Computed properties of Re4Fe2PtNi3 (P4mm)

This crystal was built from Mn4Fe2PtNi3 (P4mm; itself made from NiMn by substitution) by replacing Mn by Re.

PBEsol: plane-wave DFT (our DFT code), gave the structure
MACE-MPA-0: machine-learned potential, relaxed for itself

Computing times, on virtual CPUs of a shared AMD EPYC server
Method | k-points | One run
PBEsol (our DFT code) | 12×12×3 | 2.5 min on 1 CPU
rMS-RPBEl (VASP) | 12×12×3 | not given
r2SCAN (our DFT code) | 12×12×3 | 2.3 min on 1 CPU
MACE-MPA-0 | n/a | under 1 s on 1 CPU
PBEsol+DMFT (w2dynamics) | 12×12×4 | not given
One run is the wall time to compute the 10-atom cell from scratch, at fixed geometry with those k-points, plus any analysis of its bands, orbitals and charges, which differs between methods. DMFT's k-points and times are for primitive cells, which can have fewer atoms, and one run covers its bands and all the iterations of its loop.

A machine-learned potential finds that this structure, once disturbed, distorts and gains at least 178 meV per atom. The density of states is a broadened average over interpolated bands, and can be 20% or more from the value at the Fermi level itself. Bulk Re4Fe2PtNi3 was computed with parallel spins. At its relaxed geometry under PBEsol, the lower of two antiparallel starts ends within 15 meV per magnetic atom, so the true order is left open.

Property | Method and value
Formation energy (eV/atom) | PBEsol gives 0.125, MACE-MPA-0 gives 0.125
Spin moment per atom (μB) | PBEsol gives 0.43
Volume per atom (Å³) | PBEsol gives 12.62, MACE-MPA-0 gives 13.14
Density of states at E_F (states/eV per atom) | PBEsol gives 1.02

It has no band gap in PBEsol, and the states at the Fermi level are mainly Re d and Ni d. The hybrid HSE06 in our DFT code has no result, as its electronic state failed the program's own checks. Dynamical mean-field theory (PBEsol+DMFT in w2dynamics; U = 6.6 eV and J = 0.82 eV on Fe d; U = 8.5 eV and J = 0.93 eV on Ni d) describes the paramagnet at 600 K. Such results depend on U and J. The paramagnet is a bad metal, in which d electrons of Fe scatter too strongly to form quasiparticles, so it has no mass enhancement. It has unscreened d moments of up to 1.7 μB.

At 0 K, MACE-MPA-0 finds it unstable against strain. In PBEsol it is unstable against its elements.

data_Re4Fe2PtNi3
_symmetry_space_group_name_H-M 'P4mm'
_symmetry_Int_Tables_number 99
_cell_length_a 3.067
_cell_length_b 3.067
_cell_length_c 13.414
_cell_angle_alpha 90
_cell_angle_beta 90
_cell_angle_gamma 90
loop_
_atom_site_label
_atom_site_fract_x
_atom_site_fract_y
_atom_site_fract_z
Re1 0 0 0.0037
Re2 0 0 0.1945
Re3 0 0 0.4015
Re4 0 0 0.5993
Fe1 0.5 0.5 0.2948
Fe2 0.5 0.5 0.5031
Ni1 0.5 0.5 0.0984
Ni2 0.5 0.5 0.6972
Ni3 0.5 0.5 0.9062
Pt1 0 0 0.8011